Relaxed structures: BaCaZn

The amount of Sr in BaCaZn was varied, by putting it in place of one Ba atom in cells of 24 and 12 atoms. In each cell the atoms and the lattice relaxed.

BaCaZn (P4/mmm), relaxed in PBEsol (our DFT code):
{"group": "P4/mmm", "cell": {"a": 3.863, "c": 13.835}, "sites": [["Ba", "2g", 0, 0, 0.3603], ["Ca", "2h", 0.5, 0.5, 0.1233], ["Zn", "1a", 0, 0, 0], ["Zn", "1d", 0.5, 0.5, 0.5]]}

BaCaZn (P4/mmm), relaxed in r2SCAN+D3(BJ) (our DFT code):
{"group": "P4/mmm", "cell": {"a": 3.894, "c": 14.106}, "sites": [["Ba", "2g", 0, 0, 0.3603], ["Ca", "2h", 0.5, 0.5, 0.1215], ["Zn", "1a", 0, 0, 0], ["Zn", "1d", 0.5, 0.5, 0.5]]}

BaCaZn (P4/mmm), relaxed in HSE06 (our DFT code):
{"group": "P4/mmm", "cell": {"a": 3.988, "c": 14.293}, "sites": [["Ba", "2g", 0, 0, 0.36], ["Ca", "2h", 0.5, 0.5, 0.1234], ["Zn", "1a", 0, 0, 0], ["Zn", "1d", 0.5, 0.5, 0.5]]}

BaCaZn (P4/mmm), relaxed in LDA (SIESTA):
{"group": "P4/mmm", "cell": {"a": 3.741, "c": 13.34}, "sites": [["Ba", "2g", 0, 0, 0.3552], ["Ca", "2h", 0.5, 0.5, 0.1236], ["Zn", "1a", 0, 0, 0], ["Zn", "1d", 0.5, 0.5, 0.5]]}

Sr substituting for Ba in BaCaZn (P4/mmm), 12.5% Sr, relaxed in r2SCAN (our DFT code):
{"group": "I4mm", "cell": {"a": 7.808, "c": 28.471}, "sites": [["Ba", "2a", 0, 0, 0.3207], ["Ba", "2a", 0, 0, 0.6807], ["Ba", "2a", 0, 0, 0.8174], ["Ba", "4b", 0, 0.5, 0.1798], ["Ba", "4b", 0, 0.5, 0.3197], ["Ca", "8c", 0.2491, 0.2491, 0.0615], ["Ca", "8c", 0.2498, 0.2498, 0.9399], ["Sr", "2a", 0, 0, 0.1796], ["Zn", "2a", 0, 0, 0.5007], ["Zn", "2a", 0, 0, 0.9996], ["Zn", "4b", 0, 0.5, 0.001], ["Zn", "8c", 0.2421, 0.2421, 0.2487]]}

Sr substituting for Ba in BaCaZn (P4/mmm), 12.5% Sr, relaxed in PBEsol (our DFT code):
{"group": "I4mm", "cell": {"a": 7.687, "c": 27.623}, "sites": [["Ba", "2a", 0, 0, 0.3215], ["Ba", "2a", 0, 0, 0.6803], ["Ba", "2a", 0, 0, 0.818], ["Ba", "4b", 0, 0.5, 0.1795], ["Ba", "4b", 0, 0.5, 0.3202], ["Ca", "8c", 0.2494, 0.2494, 0.0623], ["Ca", "8c", 0.2496, 0.2496, 0.9387], ["Sr", "2a", 0, 0, 0.179], ["Zn", "2a", 0, 0, 0.5004], ["Zn", "2a", 0, 0, 0.9996], ["Zn", "4b", 0, 0.5, 0.0008], ["Zn", "8c", 0.243, 0.243, 0.249]]}

Sr substituting for Ba in BaCaZn (P4/mmm), 12.5% Sr, relaxed in r2SCAN+D3(BJ) (our DFT code):
{"group": "I4mm", "cell": {"a": 7.739, "c": 28.187}, "sites": [["Ba", "2a", 0, 0, 0.3213], ["Ba", "2a", 0, 0, 0.6805], ["Ba", "2a", 0, 0, 0.8177], ["Ba", "4b", 0, 0.5, 0.1794], ["Ba", "4b", 0, 0.5, 0.3201], ["Ca", "8c", 0.2492, 0.2492, 0.0617], ["Ca", "8c", 0.2497, 0.2497, 0.9396], ["Sr", "2a", 0, 0, 0.1789], ["Zn", "2a", 0, 0, 0.5007], ["Zn", "2a", 0, 0, 0.9997], ["Zn", "4b", 0, 0.5, 0.0011], ["Zn", "8c", 0.2416, 0.2416, 0.2487]]}

Sr substituting for Ba in BaCaZn (P4/mmm), 12.5% Sr, relaxed in HSE06 (our DFT code):
{"group": "I4mm", "cell": {"a": 7.927, "c": 28.489}, "sites": [["Ba", "2a", 0, 0, 0.3212], ["Ba", "2a", 0, 0, 0.6798], ["Ba", "2a", 0, 0, 0.8181], ["Ba", "4b", 0, 0.5, 0.1792], ["Ba", "4b", 0, 0.5, 0.3206], ["Ca", "8c", 0.2492, 0.2492, 0.0627], ["Ca", "8c", 0.2498, 0.2498, 0.9386], ["Sr", "2a", 0, 0, 0.1789], ["Zn", "2a", 0, 0, 0.5005], ["Zn", "2a", 0, 0, 0.9996], ["Zn", "4b", 0, 0.5, 0.0009], ["Zn", "8c", 0.2438, 0.2438, 0.2489]]}

Sr substituting for Ba in BaCaZn (P4/mmm), 12.5% Sr, relaxed in LDA (SIESTA):
{"group": "I4mm", "cell": {"a": 7.452, "c": 26.641}, "sites": [["Ba", "2a", 0, 0, 0.3232], ["Ba", "2a", 0, 0, 0.6775], ["Ba", "2a", 0, 0, 0.8205], ["Ba", "4b", 0, 0.5, 0.1772], ["Ba", "4b", 0, 0.5, 0.3228], ["Ca", "8c", 0.2488, 0.2488, 0.0626], ["Ca", "8c", 0.2499, 0.2499, 0.9382], ["Sr", "2a", 0, 0, 0.1777], ["Zn", "2a", 0, 0, 0.5006], ["Zn", "2a", 0, 0, 0.9993], ["Zn", "4b", 0, 0.5, 0.0007], ["Zn", "8c", 0.2459, 0.2459, 0.2492]]}

Sr substituting for Ba in BaCaZn (P4/mmm), 25% Sr, relaxed in r2SCAN (our DFT code):
12
Lattice="-3.8973 3.8973 0 -3.8973 -3.8973 0 3.8973 0 14.1389" pbc="T T T"
Zn 0 0 0.025
Zn -3.897 0 0.056
Ca -1.949 -1.949 1.769
Ca -1.949 1.949 1.769
Ba -3.897 0 5.064
Sr 0 0 5.103
Zn -1.949 -1.949 6.987
Zn -1.949 1.949 6.987
Ba -3.897 0 8.998
Ba 0 0 9.035
Ca -1.949 -1.949 12.451
Ca -1.949 1.949 12.451

Sr substituting for Ba in BaCaZn (P4/mmm), 25% Sr, relaxed in PBEsol (our DFT code):
12
Lattice="-3.8361 3.8361 0 -3.8361 -3.8361 0 3.8361 0 13.7462" pbc="T T T"
Zn -3.836 0 0.039
Zn 0 0 0.017
Ca -1.918 -1.918 1.737
Ca -1.918 1.918 1.737
Ba -3.836 0 4.916
Sr 0 0 4.945
Zn -1.918 -1.918 6.809
Zn -1.918 1.918 6.809
Ba -3.836 0 8.768
Ba 0 0 8.81
Ca -1.918 -1.918 12.071
Ca -1.918 1.918 12.071

Sr substituting for Ba in BaCaZn (P4/mmm), 25% Sr, relaxed in r2SCAN+D3(BJ) (our DFT code):
12
Lattice="-3.8632 3.8632 0 -3.8632 -3.8632 0 3.8632 0 13.9916" pbc="T T T"
Zn 0 0 0.026
Zn -3.863 0 0.056
Ca -1.932 -1.932 1.758
Ca -1.932 1.932 1.758
Ba -3.863 0 4.998
Sr 0 0 5.037
Zn -1.932 -1.932 6.912
Zn -1.932 1.932 6.912
Ba -3.863 0 8.913
Ba 0 0 8.959
Ca -1.932 -1.932 12.315
Ca -1.932 1.932 12.315

Sr substituting for Ba in BaCaZn (P4/mmm), 25% Sr, relaxed in HSE06 (our DFT code):
12
Lattice="-3.9549 3.9549 0 -3.9549 -3.9549 0 3.9549 0 14.1709" pbc="T T T"
Zn 0 0 0.02
Zn -3.955 0 0.053
Ca -1.977 -1.977 1.815
Ca -1.977 1.977 1.815
Ba -3.955 0 5.067
Sr 0 0 5.091
Zn -1.977 -1.977 7.012
Zn -1.977 1.977 7.012
Ba -3.955 0 9.042
Ba 0 0 9.064
Ca -1.977 -1.977 12.431
Ca -1.977 1.977 12.431

Sr substituting for Ba in BaCaZn (P4/mmm), 25% Sr, relaxed in LDA (SIESTA):
12
Lattice="-3.7241 3.7241 0 -3.7241 -3.7241 0 3.7241 0 13.2339" pbc="T T T"
Zn -3.724 0 0.035
Zn 0 0 0.011
Ca -1.862 -1.862 1.68
Ca -1.862 1.862 1.68
Ba -3.724 0 4.67
Sr 0 0 4.719
Zn -1.862 -1.862 6.559
Zn -1.862 1.862 6.559
Ba -3.724 0 8.498
Ba 0 0 8.546
Ca -1.862 -1.862 11.608
Ca -1.862 1.862 11.608
